Relaxed structures: Zn4TeSSe2

The S and Se atoms of Zn4TeSSe2 were arranged in different patterns on the sites that they share. All patterns used one cell of 16 atoms with 6 of these sites, and the atoms and the lattice relaxed.

Zn4TeSSe2 (Pm), Pm order with 62% unlike pairs, relaxed in r2SCAN (VASP):
{"group": "Pm", "cell": {"a": 6.62, "b": 4.032, "c": 6.985, "beta": 90.01}, "sites": [["S", "1b", 0.3787, 0.5, 0.1734], ["Se", "1a", 0.3731, 0, 0.6613], ["Se", "1a", 0.8761, 0, 0.3267], ["Te", "1b", 0.8695, 0.5, 0.8385], ["Zn", "1a", 0.0047, 0, 0.6503], ["Zn", "1a", 0.5, 0, 0.3245], ["Zn", "1b", 0.0234, 0.5, 0.1808], ["Zn", "1b", 0.4745, 0.5, 0.8445]]}

Zn4TeSSe2 (Pm), Pm order with 62% unlike pairs, relaxed in PBEsol (GPAW):
{"group": "Pm", "cell": {"a": 6.572, "b": 4.002, "c": 6.934, "beta": 90.0}, "sites": [["S", "1b", 0.3789, 0.5, 0.174], ["Se", "1a", 0.3737, 0, 0.6616], ["Se", "1a", 0.8758, 0, 0.3261], ["Te", "1b", 0.8693, 0.5, 0.8384], ["Zn", "1a", 0.005, 0, 0.6502], ["Zn", "1a", 0.4996, 0, 0.3242], ["Zn", "1b", 0.0236, 0.5, 0.1802], ["Zn", "1b", 0.4742, 0.5, 0.8454]]}

Zn4TeSSe2 (Cm), relaxed in r2SCAN (VASP):
{"group": "Cm", "cell": {"a": 13.242, "b": 8.066, "c": 9.613, "beta": 133.46}, "sites": [["S", "2a", 0.0199, 0, 0.6607], ["S", "2a", 0.1016, 0, 0.3324], ["Se", "2a", 0.0148, 0.5, 0.6604], ["Se", "2a", 0.1069, 0.5, 0.3334], ["Se", "4b", 0.2744, 0.2496, 0.1727], ["Te", "4b", 0.353, 0.2514, 0.8345], ["Zn", "2a", 0.3217, 0, 0.6418], ["Zn", "2a", 0.3389, 0.5, 0.6521], ["Zn", "2a", 0.4214, 0, 0.3342], ["Zn", "2a", 0.4255, 0.5, 0.341], ["Zn", "4b", 0.095, 0.2418, 0.1865], ["Zn", "4b", 0.1522, 0.2445, 0.8283]]}

Zn4TeSSe2 (Cm), relaxed in PBEsol (GPAW):
{"group": "Cm", "cell": {"a": 13.143, "b": 8.007, "c": 9.543, "beta": 133.46}, "sites": [["S", "2a", 0.0201, 0, 0.6606], ["S", "2a", 0.1014, 0, 0.3319], ["Se", "2a", 0.0151, 0.5, 0.661], ["Se", "2a", 0.1066, 0.5, 0.3329], ["Se", "4b", 0.2746, 0.2497, 0.1728], ["Te", "4b", 0.3528, 0.2515, 0.8345], ["Zn", "2a", 0.3215, 0, 0.6419], ["Zn", "2a", 0.3389, 0.5, 0.6522], ["Zn", "2a", 0.4215, 0, 0.3345], ["Zn", "2a", 0.4257, 0.5, 0.341], ["Zn", "4b", 0.0948, 0.2417, 0.1859], ["Zn", "4b", 0.1523, 0.2441, 0.8288]]}

Zn4TeSSe2 (P1), relaxed in PBEsol (GPAW):
16
Lattice="-4.0038 0.002 -6.568 4.0013 0.0024 -6.5665 4.0022 -6.9324 0.0031" pbc="T T T"
Se 4.001 -4.572 -10.649
Se 2.003 -1.208 -10.648
Zn 1.989 -5.858 -10.033
Zn -0.058 -2.278 -9.824
Te 1.996 -5.802 -7.442
Te 6.008 -5.803 -7.392
Se 0.004 -2.267 -7.375
S 3.996 -2.271 -7.375
Zn 3.994 -4.444 -6.575
Zn 0.007 -4.502 -6.505
Zn -2.062 -1.282 -6.519
Zn 2.057 -1.281 -6.443
Se 4.002 -4.574 -4.147
S 1.997 -1.216 -4.085
Zn 2.012 -5.788 -3.423
Zn 0.052 -2.273 -3.183

Zn4TeSSe2 (Pm), Pm order with 46% unlike pairs, relaxed in r2SCAN (VASP):
{"group": "Pm", "cell": {"a": 6.626, "b": 4.034, "c": 6.977, "beta": 90.01}, "sites": [["S", "1b", 0.6242, 0.5, 0.6627], ["Se", "1a", 0.6245, 0, 0.1706], ["Se", "1b", 0.1268, 0.5, 0.3352], ["Te", "1a", 0.1283, 0, 0.8317], ["Zn", "1a", 0.524, 0, 0.8236], ["Zn", "1a", 0.9955, 0, 0.1812], ["Zn", "1b", 0.5008, 0.5, 0.3427], ["Zn", "1b", 0.9759, 0.5, 0.6522]]}

Zn4TeSSe2 (Pm), Pm order with 46% unlike pairs, relaxed in PBEsol (GPAW):
{"group": "Pm", "cell": {"a": 6.578, "b": 4.004, "c": 6.927, "beta": 90.01}, "sites": [["S", "1a", 0.624, 0, 0.6628], ["Se", "1a", 0.1269, 0, 0.3354], ["Se", "1b", 0.6239, 0.5, 0.17], ["Te", "1b", 0.1287, 0.5, 0.8321], ["Zn", "1a", 0.501, 0, 0.3429], ["Zn", "1a", 0.9761, 0, 0.6529], ["Zn", "1b", 0.5245, 0.5, 0.823], ["Zn", "1b", 0.9949, 0.5, 0.1811]]}
